Relaxed structures: ZrO2

In ZrO2, one Zr atom in 8 was replaced by Zn or Ce. All runs used one cell of 24 atoms, in which the atoms and the lattice relaxed.

ZrO2 (P21/c), relaxed in SG4 (VASP):
{"group": "P2_1/c", "cell": {"a": 5.122, "b": 5.22, "c": 5.284, "beta": 99.47}, "sites": [["O", "4e", 0.0519, 0.2418, 0.0197], ["O", "4e", 0.4277, 0.6593, 0.162], ["Zr", "4e", 0.2227, 0.543, 0.7905]]}

Zn substituting for Zr in ZrO2 (P21/c), 1 in 8, spin-polarized, relaxed in HSE06 (our DFT code):
24
Lattice="4.3085 -0.07 5.2799 -5.1999 5.1982 -0.0393 -5.1308 -5.1309 0.045" pbc="T T T"
O -4.997 3.956 0.078
O -4.928 -1.217 0.154
O -3.031 1.619 0.718
O -3.034 -3.616 0.755
Zr -6.465 -2.377 1.14
Zr -6.471 2.889 1.094
Zr -4.237 0.226 1.525
Zn 0.954 -0.032 1.562
O -2.613 -1.004 1.942
O -2.588 4.154 1.944
O -5.777 1.322 2.426
O -0.502 1.268 2.525
O -0.266 -1.387 2.804
O -5.347 -1.302 2.795
O -3.248 -3.989 3.411
O -3.444 0.963 3.432
Zr -6.919 -0.25 3.749
Zr -1.78 -0.237 3.765
Zr 0.427 -2.815 4.127
Zr 0.419 2.402 4.173
O -3.016 -1.611 4.611
O 2.117 -1.645 4.612
O -1.191 -3.807 4.995
O -1.128 1.261 5.129

Zn substituting for Zr in ZrO2 (P21/c), 1 in 8, spin-polarized, relaxed in PBEsol (our DFT code):
24
Lattice="4.2822 -0.0554 5.202 -5.1983 5.1996 0.0006 -5.1292 -5.1316 0.0542" pbc="T T T"
O -4.915 -1.203 0.15
O -4.974 3.987 0.128
O -3.023 1.645 0.729
O -3.053 -3.52 0.805
Zr -6.433 -2.369 1.137
Zr -6.52 2.847 1.13
Zr -4.267 0.25 1.529
Zn 0.991 0.072 1.602
O -7.708 -0.944 1.925
O -2.599 -0.937 1.878
O -5.823 1.308 2.486
O -0.642 1.291 2.499
O -0.25 -1.394 2.764
O -5.35 -1.292 2.763
O -3.444 0.961 3.383
O 1.72 0.959 3.365
Zr -1.746 -0.221 3.705
Zr -6.921 -0.199 3.757
Zr 0.444 -2.847 4.146
Zr 0.404 2.39 4.112
O -3.021 -1.623 4.501
O -3.06 3.523 4.486
O -1.22 -3.805 4.995
O -1.133 1.275 5.106

Zn substituting for Zr in ZrO2 (P21/c), 1 in 8, spin-polarized, relaxed in r2SCAN (our DFT code):
24
Lattice="4.3217 -0.0893 5.2843 -5.2136 5.1986 -0.0602 -5.1464 -5.1334 0.0636" pbc="T T T"
O -4.988 3.994 0.1
O -4.949 -1.21 0.165
O -8.213 1.558 0.678
O -3.021 1.582 0.679
Zr -6.487 -2.39 1.146
Zr -6.484 2.884 1.086
Zr -4.248 0.223 1.524
Zn 0.994 0.014 1.647
O -2.611 4.126 1.919
O -2.638 -1.031 1.962
O -5.79 1.311 2.433
O -0.578 1.243 2.485
O -0.254 -1.385 2.827
O -5.375 -1.319 2.809
O -3.337 -4.085 3.34
O -3.428 0.973 3.42
Zr -1.779 -0.257 3.776
Zr -6.952 -0.235 3.766
Zr 0.439 2.371 4.14
Zr 0.44 -2.825 4.168
O -3.029 -1.637 4.607
O 2.131 -1.641 4.634
O -1.187 -3.811 5.025
O -1.115 1.257 5.118

Ce substituting for Zr in ZrO2 (P21/c), 1 in 8, relaxed in HSE06 (our DFT code):
24
Lattice="4.3458 0.0065 5.3076 -5.1962 5.2124 -0.0018 -5.2193 -5.2353 0.004" pbc="T T T"
O -5.003 -1.293 0.134
O -5.041 3.868 0.063
O -3.044 -3.494 0.72
O -3.063 1.691 0.784
Zr -6.536 -2.437 1.105
Zr -6.585 2.81 1.094
Zr -4.288 0.205 1.533
Ce 0.956 0.169 1.549
O -7.688 -0.993 1.948
O -2.573 -0.921 1.886
O -5.855 1.311 2.492
O -0.692 1.37 2.573
O -0.28 -1.38 2.805
O -5.35 -1.348 2.791
O -3.51 0.92 3.426
O 1.785 0.984 3.458
Zr -6.945 -0.253 3.775
Zr -1.828 -0.228 3.785
Zr 0.486 -2.817 4.173
Zr 0.495 2.382 4.208
O -3.04 3.579 4.52
O -3.058 -1.641 4.592
O -1.106 -3.924 5.127
O -1.075 1.244 5.177

Ce substituting for Zr in ZrO2 (P21/c), 1 in 8, relaxed in PBEsol (our DFT code):
24
Lattice="4.3284 0.004 5.273 -5.1833 5.2347 0.0022 -5.1995 -5.2508 0.0075" pbc="T T T"
O -5.011 3.887 0.049
O -4.967 -1.284 0.117
O -3.077 -3.437 0.771
O -3.085 1.753 0.837
Zr -6.499 -2.439 1.103
Zr -6.558 2.828 1.089
Zr -4.283 0.213 1.527
Ce 0.941 0.169 1.549
O -2.535 -0.868 1.825
O -7.608 -0.915 1.875
O -5.853 1.326 2.5
O -0.713 1.38 2.578
O -5.312 -1.365 2.76
O -0.275 -1.396 2.773
O -3.535 0.87 3.464
O 1.75 0.933 3.494
Zr -6.91 -0.254 3.754
Zr -1.819 -0.236 3.765
Zr 0.471 -2.836 4.149
Zr 0.479 2.383 4.186
O -3.006 3.541 4.436
O -3.02 -1.704 4.517
O -1.127 -3.941 5.111
O -1.098 1.246 5.166

Ce substituting for Zr in ZrO2 (P21/c), 1 in 8, relaxed in r2SCAN (our DFT code):
24
Lattice="4.3606 0.0064 5.3278 -5.2071 5.2419 -0.0075 -5.2291 -5.2637 -0.0023" pbc="T T T"
O -5.047 3.887 0.05
O -5.003 -1.297 0.124
O -3.068 -3.481 0.74
O -3.083 1.723 0.806
Zr -6.541 -2.453 1.101
Zr -6.595 2.825 1.092
Zr -4.297 0.205 1.529
Ce 0.957 0.164 1.555
O -7.67 -0.97 1.92
O -2.56 -0.902 1.865
O -5.871 1.32 2.495
O -0.705 1.382 2.587
O -5.341 -1.36 2.789
O -0.275 -1.394 2.812
O -3.529 0.903 3.456
O 1.783 0.97 3.494
Zr -6.948 -0.255 3.778
Zr -1.827 -0.229 3.797
Zr 0.489 -2.833 4.184
Zr 0.497 2.395 4.219
O -3.03 3.58 4.503
O -3.048 -1.671 4.583
O -1.114 -3.946 5.141
O -1.082 1.249 5.195

Ce substituting for Zr in ZrO2 (P21/c), 1 in 8, relaxed in SG4 (VASP):
24
Lattice="4.3297 0.0031 5.2628 -5.176 5.2465 -0.0059 -5.1909 -5.2613 0.0001" pbc="T T T"
O -4.999 3.9 0.035
O -4.954 -1.281 0.101
O -3.099 -3.405 0.795
O -3.104 1.792 0.862
Zr -6.488 -2.445 1.091
Zr -6.544 2.833 1.075
Zr -4.276 0.211 1.517
Ce 0.942 0.168 1.544
O -7.561 -0.869 1.82
O -2.507 -0.837 1.789
O -5.843 1.334 2.491
O -0.712 1.384 2.573
O -5.296 -1.375 2.737
O -0.267 -1.404 2.757
O -3.548 0.837 3.478
O 1.729 0.896 3.517
Zr -6.892 -0.252 3.73
Zr -1.809 -0.236 3.75
Zr 0.475 -2.841 4.137
Zr 0.483 2.388 4.174
O -2.972 3.512 4.385
O -2.986 -1.744 4.47
O -1.124 -3.953 5.1
O -1.095 1.247 5.155
